Tetragonal Sc5In4Sn from first principles

This crystal was built from Sc5In4Ga (P4/mmm) by replacing Ga by Sn.

We optimised the atoms and lattice with plane-wave r2SCAN in VASP, keeping the symmetry. For comparison we relaxed it with PBEsol (VASP) and the machine-learned potential PET-OMAD-S.

Computing times, on virtual CPUs of a shared Intel Xeon server
Method | k-points | One run
r2SCAN (VASP) | 9×9×2 | not given
r2SCAN (GPAW) | 9×9×2 | 11 min on 8 CPUs
PBEsol (VASP) | 9×9×2 | not given
OFR2 (VASP) | 9×9×2 | not given
PET-OMAD-S | n/a | under 1 s on 1 CPU
One run is the wall time to compute the 10-atom cell from scratch, at fixed geometry with those k-points, plus any analysis of its bands, orbitals and charges, which differs between methods.

The density of states is a broadened average over interpolated bands, and can be 20% or more from the value at the Fermi level itself.

Method | Formation energy (eV/atom) | Volume per atom (Å³) | Bulk modulus (GPa) | Density of states at E_F (states/eV per atom)
r2SCAN | −0.542 | 22.44 | n/a | 0.97
PBEsol | −0.517 | 21.67 | n/a | 1.09
PET-OMAD-S | −0.530 | 21.59 | 69 | n/a

It has no band gap in r2SCAN, and the states at the Fermi level are mainly Sc d.

At 0 K, PET-OMAD-S finds no imaginary vibration in a supercell of 40 atoms.

The crystal is tetragonal (P4/mmm). Its primitive cell in POSCAR format:
Sc5In4Sn
1.0
3.2497 0 0
0 3.2497 0
0 0 21.2502
Sc Sn In
5 1 4
Direct
0 0 0
0 0 0.1994
0 0 0.8006
0 0 0.4
0 0 0.6
0.5 0.5 0.5
0.5 0.5 0.0998
0.5 0.5 0.9002
0.5 0.5 0.2998
0.5 0.5 0.7002